Relaxed structures: TiCo6Ge6

In TiCo6Ge6, every Ge atom was replaced by Al or Si. Each began in the structure of TiCo6Ge6, and the atoms and the lattice relaxed within its symmetry.

TiCo6Si6 (P6/mmm), held on the lattice of TiCo6Ge6, spin-polarized, relaxed in PBEsol (VASP):
{"group": "P6/mmm", "cell": {"a": 4.953, "c": 7.627}, "sites": [["Co", "6i", 0, 0.5, 0.2499], ["Si", "2c", "1/3", "2/3", 0], ["Si", "2d", "1/3", "2/3", 0.5], ["Si", "2e", 0, 0, 0.3371], ["Ti", "1a", 0, 0, 0]]}
